Relaxed structures: SnGeO4

Films of SnGeO4 with (001) faces were cut to different thicknesses. Each has the bulk's composition, and bare surfaces. The in-plane lattice was held at the bulk's, and all atoms relaxed.

SnGeO4 (I41/a), relaxed in r2SCAN (VASP):
{"group": "I4_1/a", "origin": 2, "cell": {"a": 4.816, "c": 10.751}, "sites": [["Ge", "4a", 0, 0.25, 0.125], ["O", "16f", 0.1831, 0.4839, 0.7945], ["Sn", "4b", 0, 0.25, 0.625]]}

The (001) surface of SnGeO4 (I41/a), 5.4 Å film, relaxed in r2SCAN (VASP):
12
Lattice="4.8163 0 0 0 4.8163 0 0 0 17.4388" pbc="T T F"
O 3.442 1.145 6.462
O 1.374 3.671 6.462
Ge 2.408 2.408 7.19
Sn 0 0 7.511
O 1.156 1.529 8.139
O 3.66 3.288 8.139
O 3.66 0.879 9.3
O 1.156 3.937 9.3
Sn 0 2.408 9.927
Ge 2.408 0 10.249
O 1.374 1.263 10.977
O 3.442 3.553 10.977

The (001) surface of SnGeO4 (I41/a), 5.4 Å film, relaxed in PBEsol (VASP):
12
Lattice="4.8247 0 0 0 4.8247 0 0 0 17.4388" pbc="T T F"
O 3.443 1.15 6.448
O 1.382 3.675 6.448
Ge 2.412 2.412 7.2
Sn 0 0 7.505
O 1.16 1.527 8.154
O 3.665 3.298 8.154
O 3.665 0.886 9.285
O 1.16 3.939 9.285
Sn 0 2.412 9.933
Ge 2.412 0 10.238
O 1.382 1.262 10.991
O 3.443 3.562 10.991

The (001) surface of SnGeO4 (I41/a), 8.0 Å film, relaxed in r2SCAN (VASP):
18
Lattice="4.8163 0 0 0 4.8163 0 0 0 20.1176" pbc="T T F"
O 3.471 1.173 6.426
O 1.345 3.643 6.426
Ge 2.408 2.408 7.164
Sn 0 0 7.477
O 1.214 1.489 8.146
O 3.602 3.327 8.146
O 3.738 0.869 9.244
O 1.078 3.947 9.244
Ge 2.408 0 10.059
Sn 0 2.408 10.059
O 1.539 1.33 10.873
O 3.277 3.486 10.873
O 3.898 1.194 11.972
O 0.919 3.623 11.972
Sn 2.408 2.408 12.641
Ge 0 0 12.953
O 1.235 1.063 13.692
O 3.581 3.754 13.692

The (001) surface of SnGeO4 (I41/a), 8.0 Å film, relaxed in PBEsol (VASP):
18
Lattice="4.8247 0 0 0 4.8247 0 0 0 20.1176" pbc="T T F"
O 3.471 1.179 6.414
O 1.353 3.646 6.414
Ge 2.412 2.412 7.179
Sn 0 0 7.476
O 1.217 1.489 8.167
O 3.608 3.335 8.167
O 3.74 0.874 9.231
O 1.084 3.951 9.231
Ge 2.412 0 10.059
Sn 0 2.412 10.059
O 1.538 1.328 10.886
O 3.286 3.497 10.886
O 3.902 1.196 11.951
O 0.923 3.629 11.951
Sn 2.412 2.412 12.642
Ge 0 0 12.938
O 1.233 1.059 13.704
O 3.592 3.766 13.704

The (001) surface of SnGeO4 (I41/a), 10.7 Å film, relaxed in r2SCAN (VASP):
24
Lattice="4.8163 0 0 0 4.8163 0 0 0 22.7964" pbc="T T F"
O 3.668 1.367 6.391
O 1.148 3.449 6.391
Ge 2.408 2.408 7.105
Sn 0 0 7.471
O 1.531 1.182 8.089
O 3.285 3.634 8.089
O 3.892 1.004 9.203
O 0.924 3.813 9.203
Ge 2.408 0 9.619
Sn 0 2.408 10.363
O 1.648 1.256 10.76
O 3.169 3.56 10.76
O 4.056 1.256 12.037
O 0.761 3.56 12.037
Sn 2.408 2.408 12.434
Ge 0 0 13.178
O 1.484 1.004 13.593
O 3.332 3.813 13.593
O 3.939 1.182 14.707
O 0.877 3.634 14.707
Sn 2.408 0 15.326
Ge 0 2.408 15.691
O 1.26 1.367 16.406
O 3.556 3.449 16.406

The (001) surface of SnGeO4 (I41/a), 10.7 Å film, relaxed in PBEsol (VASP):
24
Lattice="4.8247 0 0 0 4.8247 0 0 0 22.7964" pbc="T T F"
O 3.669 1.373 6.369
O 1.156 3.452 6.369
Ge 2.412 2.412 7.11
Sn 0 0 7.458
O 1.524 1.191 8.1
O 3.301 3.634 8.1
O 3.893 1.008 9.189
O 0.931 3.817 9.189
Ge 2.412 0 9.625
Sn 0 2.412 10.353
O 1.646 1.255 10.77
O 3.179 3.569 10.77
O 4.058 1.255 12.026
O 0.766 3.569 12.026
Sn 2.412 2.412 12.444
Ge 0 0 13.171
O 1.481 1.008 13.607
O 3.344 3.817 13.607
O 3.936 1.191 14.697
O 0.889 3.634 14.697
Sn 2.412 0 15.338
Ge 0 2.412 15.686
O 1.257 1.373 16.427
O 3.568 3.452 16.427
